Relaxed structures: CuInSe2

The Cu and In atoms of CuInSe2 were arranged in different patterns on the sites that they share. All patterns used one cell of 16 atoms with 8 of these sites, and the atoms and the lattice relaxed.

CuInSe2 (Fdd2), relaxed in PBE (GPAW):
{"group": "Fdd2", "cell": {"a": 8.304, "b": 8.306, "c": 11.799}, "sites": [["Cu", "8a", 0, 0, 0.25], ["In", "8a", 0, 0, 0.75], ["Se", "16b", 0.015, 0.2351, 0.375]]}

CuInSe2 (Pmm2), relaxed in PBE (GPAW):
{"group": "Pmm2", "cell": {"a": 4.171, "b": 4.174, "c": 5.842}, "sites": [["Cu", "1a", 0, 0, 0], ["In", "1d", 0.5, 0.5, 0.5], ["Se", "1b", 0, 0.5, 0.7799], ["Se", "1c", 0.5, 0, 0.2201]]}
